Crystal record: Yb2PdPtSb2 (P-4m2)

Yb2PdPtSb2 was derived from YbPtSb (F-43m) by making a 1 + 1 superlattice of Pt and Pd (110) planes.

r2SCAN: meta-GGA DFT (our DFT code), gave the structure
HSE06: hybrid DFT (our DFT code), relaxed for itself
PBEsol: plane-wave DFT (our DFT code), relaxed for itself

Computing times, on virtual CPUs of a shared AMD EPYC server
Method | k-points | One run
r2SCAN (our DFT code) | 9×9×6 | 2.5 min on 2 CPUs
r2SCAN (VASP) | 9×9×6 | not given
PBEsol (our DFT code) | 9×9×6 | 2.8 min on 1 CPU
MGGAC (VASP) | 9×9×6 | not given
LAK (VASP) | 9×9×6 | not given
HISS (our DFT code) | 9×9×6 | 3.3 min on 16 CPUs
HSE06 (our DFT code) | 9×9×6 | 2.2 min on 16 CPUs
One run is the wall time to compute the 6-atom cell from scratch, at fixed geometry with those k-points, plus any analysis of its bands, orbitals and charges, which differs between methods.

HSE06 tends to make a metal's bands too wide and its moments too large, so a GGA is often nearer to measurement. The density of states is a broadened average over interpolated bands, and can be 20% or more from the value at the Fermi level itself. The k-mesh alone can make changes of about 3% in the density of states, so its trend here is hardly resolved.

The crystal is tetragonal (P-4m2). Its primitive cell in extended XYZ format, in Å:
6
Lattice="0 4.6472 0 0 0 4.6472 6.5721 0 0" pbc="T T T"
Sb 3.307 0 0
Sb 6.552 2.324 2.324
Yb 0.01 0 0
Yb 3.276 2.324 2.324
Pd 1.643 2.324 0
Pt 4.929 0 2.324

At 0 K, PBEsol finds no imaginary vibration at the zone centre.

Property | Method and value
Formation energy (eV/atom) | r2SCAN gives −1.067, HSE06 gives −0.947, PBEsol gives −0.941
Volume per atom (Å³) | r2SCAN gives 23.66, HSE06 gives 24.27, PBEsol gives 23.06
Bulk modulus (GPa) | r2SCAN gives 89, PBEsol gives 91
Density of states within 0.4 eV of E_F (states/eV per atom) | r2SCAN gives 5.39, HSE06 gives 1.03, PBEsol gives 5.42
Shear modulus (GPa) | r2SCAN gives 37, PBEsol gives 37
Debye temperature from elasticity (K) | r2SCAN gives 219, PBEsol gives 218

It has no band gap in r2SCAN. It has none in HISS or HSE06 either. In VASP, r2SCAN gives a density of states within 0.4 eV of E_F of 0.62 states/eV per atom.